Relaxed structures: Au2CuIn

In Au2CuIn, every Cu atom was replaced by Ni, Pd or Ag. Each began in the structure of Au2CuIn, and the atoms and the lattice relaxed within its symmetry.

Au2CuIn (I4/mmm), relaxed in optB86b-vdW (VASP):
{"group": "I4/mmm", "cell": {"a": 4.225, "c": 7.65}, "sites": [["Au", "4d", 0, 0.5, 0.25], ["Cu", "2a", 0, 0, 0], ["In", "2b", 0, 0, 0.5]]}

Au2CuIn (I4/mmm), relaxed in MS1 (VASP):
{"group": "I4/mmm", "cell": {"a": 4.157, "c": 7.646}, "sites": [["Au", "4d", 0, 0.5, 0.25], ["Cu", "2a", 0, 0, 0], ["In", "2b", 0, 0, 0.5]]}

Au2CuIn (I4/mmm), relaxed in rSCAN (GPAW):
{"group": "I4/mmm", "cell": {"a": 4.288, "c": 7.427}, "sites": [["Au", "4d", 0, 0.5, 0.25], ["Cu", "2a", 0, 0, 0], ["In", "2b", 0, 0, 0.5]]}

Au2CuIn (I4/mmm), relaxed in HSE06 (our DFT code):
{"group": "I4/mmm", "cell": {"a": 4.266, "c": 7.545}, "sites": [["Au", "4d", 0, 0.5, 0.25], ["Cu", "2a", 0, 0, 0], ["In", "2b", 0, 0, 0.5]]}

Au2NiIn (I4/mmm), relaxed in optB86b-vdW (VASP):
{"group": "I4/mmm", "cell": {"a": 4.081, "c": 7.943}, "sites": [["Au", "4d", 0, 0.5, 0.25], ["In", "2b", 0, 0, 0.5], ["Ni", "2a", 0, 0, 0]]}

Au2NiIn (I4/mmm), relaxed in MS1 (VASP):
{"group": "I4/mmm", "cell": {"a": 4.042, "c": 7.857}, "sites": [["Au", "4d", 0, 0.5, 0.25], ["In", "2b", 0, 0, 0.5], ["Ni", "2a", 0, 0, 0]]}

Au2NiIn (I4/mmm), relaxed in HSE06 (our DFT code):
{"group": "I4/mmm", "cell": {"a": 4.071, "c": 7.946}, "sites": [["Au", "4d", 0, 0.5, 0.25], ["In", "2b", 0, 0, 0.5], ["Ni", "2a", 0, 0, 0]]}

Au2PdIn (I4/mmm), relaxed in r2SCAN (our DFT code):
{"group": "I4/mmm", "cell": {"a": 3.987, "c": 8.822}, "sites": [["Au", "4d", 0, 0.5, 0.25], ["In", "2b", 0, 0, 0.5], ["Pd", "2a", 0, 0, 0]]}

Au2PdIn (I4/mmm), relaxed in optB86b-vdW (VASP):
{"group": "I4/mmm", "cell": {"a": 3.989, "c": 8.834}, "sites": [["Au", "4d", 0, 0.5, 0.25], ["In", "2b", 0, 0, 0.5], ["Pd", "2a", 0, 0, 0]]}

Au2PdIn (I4/mmm), relaxed in MS1 (VASP):
{"group": "I4/mmm", "cell": {"a": 3.959, "c": 8.711}, "sites": [["Au", "4d", 0, 0.5, 0.25], ["In", "2b", 0, 0, 0.5], ["Pd", "2a", 0, 0, 0]]}

Au2PdIn (I4/mmm), relaxed in HSE06 (our DFT code):
{"group": "I4/mmm", "cell": {"a": 3.972, "c": 8.918}, "sites": [["Au", "4d", 0, 0.5, 0.25], ["In", "2b", 0, 0, 0.5], ["Pd", "2a", 0, 0, 0]]}

Au2AgIn (I4/mmm), relaxed in r2SCAN (our DFT code) (doubtful):
{"group": "I4/mmm", "cell": {"a": 4.271, "c": 8.062}, "sites": [["Ag", "2a", 0, 0, 0], ["Au", "4d", 0, 0.5, 0.25], ["In", "2b", 0, 0, 0.5]]}

Au2AgIn (I4/mmm), relaxed in optB86b-vdW (VASP):
{"group": "I4/mmm", "cell": {"a": 4.24, "c": 8.171}, "sites": [["Ag", "2a", 0, 0, 0], ["Au", "4d", 0, 0.5, 0.25], ["In", "2b", 0, 0, 0.5]]}

Au2AgIn (I4/mmm), relaxed in MS1 (VASP):
{"group": "I4/mmm", "cell": {"a": 4.18, "c": 8.17}, "sites": [["Ag", "2a", 0, 0, 0], ["Au", "4d", 0, 0.5, 0.25], ["In", "2b", 0, 0, 0.5]]}

Au2AgIn (I4/mmm), relaxed in rSCAN (GPAW):
{"group": "I4/mmm", "cell": {"a": 4.356, "c": 7.786}, "sites": [["Ag", "2a", 0, 0, 0], ["Au", "4d", 0, 0.5, 0.25], ["In", "2b", 0, 0, 0.5]]}

Au2AgIn (I4/mmm), relaxed in HSE06 (our DFT code):
{"group": "I4/mmm", "cell": {"a": 4.379, "c": 7.72}, "sites": [["Ag", "2a", 0, 0, 0], ["Au", "4d", 0, 0.5, 0.25], ["In", "2b", 0, 0, 0.5]]}

Au2AgIn (I4/mmm), held on the lattice of Au2CuIn, relaxed in r2SCAN (our DFT code):
{"group": "I4/mmm", "cell": {"a": 4.227, "c": 7.599}, "sites": [["Ag", "2a", 0, 0, 0], ["Au", "4d", 0, 0.5, 0.25], ["In", "2b", 0, 0, 0.5]]}

Au2AgIn (I4/mmm), held on the lattice of Au2CuIn, relaxed in PBEsol (our DFT code):
{"group": "I4/mmm", "cell": {"a": 4.173, "c": 7.618}, "sites": [["Ag", "2a", 0, 0, 0], ["Au", "4d", 0, 0.5, 0.25], ["In", "2b", 0, 0, 0.5]]}

Au2AgIn (I4/mmm), held on the lattice of Au2CuIn, relaxed in optB86b-vdW (VASP):
{"group": "I4/mmm", "cell": {"a": 4.225, "c": 7.65}, "sites": [["Ag", "2a", 0, 0, 0], ["Au", "4d", 0, 0.5, 0.25], ["In", "2b", 0, 0, 0.5]]}

Au2AgIn (I4/mmm), held on the lattice of Au2CuIn, relaxed in MS1 (VASP):
{"group": "I4/mmm", "cell": {"a": 4.157, "c": 7.646}, "sites": [["Ag", "2a", 0, 0, 0], ["Au", "4d", 0, 0.5, 0.25], ["In", "2b", 0, 0, 0.5]]}

Au2AgIn (I4/mmm), held on the lattice of Au2CuIn, relaxed in HSE06 (our DFT code):
{"group": "I4/mmm", "cell": {"a": 4.266, "c": 7.545}, "sites": [["Ag", "2a", 0, 0, 0], ["Au", "4d", 0, 0.5, 0.25], ["In", "2b", 0, 0, 0.5]]}
